Crystal record: CsRb2TaO8 (I-42m)

CsRb2TaO8 was built from Rb3TaO8 (I-42m) by replacing 33.3% of the Rb by Cs in an ordered pattern.

Structure relaxed by LDA in our DFT code. Also run on that structure: the hybrid PBE0@PBE (GPAW). Relaxed separately: the machine-learned potential MACE-MPA-0.

Computing times, on virtual CPUs of a shared Intel Xeon (Granite Rapids) server
Method | k-points | One run
LDA (our DFT code) | 5×5×5 | 50 s on 1 CPU
r2SCAN (our DFT code) | 5×5×5 | 53 s on 1 CPU
PBE0@PBE (GPAW) | 3×3×3 | not given
MACE-MPA-0 | n/a | under 1 s on 1 CPU
One run is the wall time to compute the 12-atom cell from scratch, at fixed geometry with those k-points, plus any analysis of its bands, orbitals and charges, which differs between methods.

The PBE0@PBE k-mesh misses a band edge, which was reached by a step of 0.12 eV along the LDA bands.

The crystal is tetragonal (I-42m). Its primitive cell in extended XYZ format, in Å:
12
Lattice="-3.5085 3.5085 3.9324 3.5085 -3.5085 3.9324 3.5085 3.5085 -3.9324" pbc="T T T"
O 1.436 1.436 -0.134
O 2.072 -2.072 4.067
O -2.072 2.072 4.067
O 2.072 2.072 3.798
O 2.539 2.539 2.483
O 0.97 -0.97 1.45
O -0.97 0.97 1.45
O 0.97 0.97 6.415
Cs 0 0 3.932
Rb 3.509 0 1.966
Rb 0 3.509 1.966
Ta 0 0 0

Cs has 8 O at 2.84 to 2.93 Å; Ta has 8 O at 2.00 to 2.04 Å.

Property | Method and value
Band gap (eV) | LDA gives 3.41, PBE0@PBE gives 6.48
Formation energy (eV/atom) | LDA gives −1.717, MACE-MPA-0 gives −1.609
Volume per atom (Å³) | LDA gives 16.14, MACE-MPA-0 gives 18.45
Bulk modulus (GPa) | LDA gives 42, MACE-MPA-0 gives 39
Harmonic-mean electron mass (m_e) | LDA gives 1.102

In LDA the gap is indirect; the valence edge is mainly O p; the conduction edge is mainly Ta d.

At 0 K, LDA finds no imaginary vibration at the zone centre. Its LDA energy of mixing from Rb3TaO8 and Cs3TaO8 in the I-42m structure is +4 meV/atom.